Relaxed structures: MgZnF4

One point defect at a time was put into strained MgZnF4: F vacancy (next to 2 Mg and 1 Zn); F vacancy (next to 1 Mg and 2 Zn); Mg vacancy. The perfect cell has 24 atoms. Its lattice was held, and the atoms relaxed.

A neutral F vacancy (next to 2 Mg and 1 Zn) in MgZnF4 (Cmmm), under -2% of biaxial strain in the (001) plane ({001} on the underlying tetragonal axes), 24-atom cell, spin-polarized, relaxed in PBE (Quantum ESPRESSO):
{"group": "Imm2", "cell": {"a": 6.591, "b": 12.758, "c": 6.568}, "sites": [["F", "2a", 0, 0, 0.3113], ["F", "2a", 0, 0, 0.6982], ["F", "2b", 0, 0.5, 0.3388], ["F", "4d", 0, 0.2444, 0.3064], ["F", "4d", 0, 0.2498, 0.6919], ["F", "8e", 0.2, 0.3752, 0.0072], ["F", "8e", 0.2019, 0.1253, 0.0062], ["Mg", "4d", 0, 0.123, 0.5052], ["Mg", "4d", 0, 0.3684, 0.4835], ["Zn", "2a", 0, 0, 0.0037], ["Zn", "2b", 0, 0.5, 0.9301], ["Zn", "4d", 0, 0.2512, 0.999]]}

A neutral F vacancy (next to 1 Mg and 2 Zn) in MgZnF4 (Cmmm), under -2% of biaxial strain in the (001) plane ({001} on the underlying tetragonal axes), 24-atom cell, relaxed in PBE (Quantum ESPRESSO):
{"group": "Imm2", "cell": {"a": 6.568, "b": 12.758, "c": 6.591}, "sites": [["F", "2a", 0, 0, 0.8003], ["F", "2b", 0, 0.5, 0.1968], ["F", "2b", 0, 0.5, 0.7976], ["F", "4d", 0, 0.2446, 0.8019], ["F", "4d", 0, 0.2538, 0.2013], ["F", "8e", 0.1901, 0.1222, 0.4855], ["F", "8e", 0.1915, 0.3753, 0.5059], ["Mg", "2a", 0, 0, 0.5079], ["Mg", "2b", 0, 0.5, 0.4968], ["Mg", "4d", 0, 0.2496, 0.5021], ["Zn", "4d", 0, 0.119, 0.0186], ["Zn", "4d", 0, 0.3738, 0.9934]]}
